Tetragonal BaCaGa from first principles

This crystal was derived from BaCaZn (I4mm) by replacing Zn by Ga.

How was it computed?
The geometry is from r2SCAN (our DFT code, 500 eV cutoff) under symmetry constraints. Values from PBEsol (our DFT code) follow a separate relaxation.

Computing times, on virtual CPUs of a shared AMD EPYC server
Method | k-points | One run
r2SCAN (our DFT code) | 9×9×9 | 39 s on 1 CPU
PBEsol (our DFT code) | 9×9×9 | 26 s on 1 CPU
r2SCAN+SOC (VASP) | 9×9×9 | not given
rMS-RPBEl (VASP) | 9×9×9 | not given
HSE06 (our DFT code) | 7×7×7 | 70 s on 2 CPUs
HISS+SOC (our DFT code) | 7×7×7 | 2.9 min on 8 CPUs
One run is the wall time to compute the 3-atom cell from scratch, at fixed geometry with those k-points, plus any analysis of its bands, orbitals and charges, which differs between methods.

The plasma energy is the unscreened one, from the bands' slopes on the Fermi surface, which was sampled on a fine grid of its own, and not on the k-mesh. It is not the plasmon's energy, which is shifted by transitions between bands. Among metals that have been measured, Drude fits to optical data mostly come within 10% of such values for simple and noble metals. They are up to about 40% lower for transition metals and their compounds, and lower still for strongly correlated ones. The mean over directions is a root mean square. The resistivity is only the part that phonons cause in a perfect, ordered crystal, by the Boltzmann equation with harmonic phonons and no thermal expansion. In tests, half of 74 compounds measured 1.1 to 2 times r2SCAN's value, or 1.2 to 2.1 times PBEsol's, in part from their defects. A quarter measured more, carbides often several times as much, and a few about a third less than was computed. The mean over directions is the inverse of the mean conductivity, and is near a polycrystal's value.

Where are the atoms?
{"space_group": "I4mm (No. 107)", "abc_angstrom": [3.908, 3.908, 14.17], "angles": [90, 90, 90], "sites": [["Ca", "2a", 0, 0, 0.7379], ["Ga", "2a", 0, 0, 0.3439], ["Ba", "2a", 0, 0, 0.9939]]}

What does the calculation predict?
Property | Method and value
Formation energy (eV/atom) | r2SCAN gives −0.316, PBEsol gives −0.294
Volume per atom (Å³) | r2SCAN gives 36.08, PBEsol gives 33.95
Resistivity from phonons at 300 K (mean over directions), in μΩ cm | r2SCAN gives 46.7, PBEsol gives 39.8
Drude plasma energy (mean over directions), in eV | r2SCAN gives 3.47, PBEsol gives 3.48

It has no band gap in r2SCAN. It has none in HSE06 or HISS+SOC either.

What is known of its stability?
At 0 K, r2SCAN finds no imaginary vibration in a supercell of 192 atoms.